Sr2ScNbO6 (P4/mcc)

This crystal was derived from Sr2FeNbO6 (I4/m) by replacing Fe by Sc, then rearranging the Sc and Nb atoms into a pattern of space group P4/mcc.

How was it computed?
The geometry is from HSE06 (VASP, 520 eV cutoff) under symmetry constraints. Values from r2SCAN (VASP) and the machine-learned potential SevenNet-l3i5 follow a separate relaxation.

Computing times, on virtual CPUs of a shared Intel Xeon server
Method | k-points | One run
HSE06 (VASP) | 3×3×2 | 11 min on 16 CPUs
r2SCAN (VASP) | 4×4×3 | 5.1 min on 2 CPUs
HSEsol (VASP) | 2×2×2 | 5 min on 16 CPUs
HSE06+BSE (VASP) | 4×4×3 | 18 min on 16 CPUs
SevenNet-l3i5 | n/a | 1.5 s on 1 CPU
One run is the wall time to compute the 20-atom cell from scratch, at fixed geometry with those k-points, plus any analysis of its bands, orbitals and charges, which differs between methods. Semilocal runs correct the energies, forces and stresses of HSE06 (VASP) for a coarse k-mesh, and a single run's time leaves them out. The time of a method with +BSE in its name includes its semilocal bands and screening, but not the run whose gap it borrows.

The HSE06 k-mesh is coarse, which can put its gap about 0.05 eV off.

Where are the atoms?
The crystal is tetragonal (P4/mcc). Its primitive cell in fractional coordinates:
a, b, c = 5.671, 5.671, 8.147 Å; α, β, γ = 90°, 90°, 90°
O 0 0 0.744
O 0.5 0.5 0.244
O 0 0 0.244
O 0.5 0.5 0.744
O 0.3082 0.2146 0.994
O 0.7854 0.6918 0.494
O 0.2146 0.3082 0.494
O 0.6918 0.7854 0.994
O 0.2146 0.6918 0.994
O 0.6918 0.2146 0.494
O 0.3082 0.7854 0.494
O 0.7854 0.3082 0.994
Sc 0 0 0.994
Sc 0 0 0.494
Nb 0.5 0.5 0.494
Nb 0.5 0.5 0.994
Sr 0.5 0 0.744
Sr 0 0.5 0.244
Sr 0 0.5 0.744
Sr 0.5 0 0.244

What does the calculation predict?
Method | Band gap (eV) | Formation energy (eV/atom) | Volume per atom (Å³)
HSE06 | 4.31 | −3.272 | 13.10
r2SCAN | 3.12 | −3.443 | 13.19
SevenNet-l3i5 | n/a | −3.065 | 13.59

In HSE06 the gap is nearly direct in this ordered cell; the conduction edge is mainly Nb d. Excitons were added by the Bethe-Salpeter equation (HSE06+BSE, in VASP), on PBEsol bands moved rigidly to the gap of HSE06. The equation's k-mesh and limited bands can put its refractive index 5% off, or 10% near the absorption edge. HSE06's gap is often 1 to 3 eV too narrow in a wide-gap crystal, and about 1 eV in a thin film, which puts the excitons too low by as much, and an index up to 15% too high. In HSE06+BSE, the mean refractive index at 589 nm is 2.27.

What has been measured?
A sample of this composition has been made, with a cell that fits P21/c (Barnes et al., 2006).

What is known of its stability?
At 0 K, SevenNet-l3i5 finds it unstable, with imaginary vibration at the zone centre (down to 72i cm⁻¹). In HSE06 another ordering, of space group I4/m, lies 23 meV/atom lower.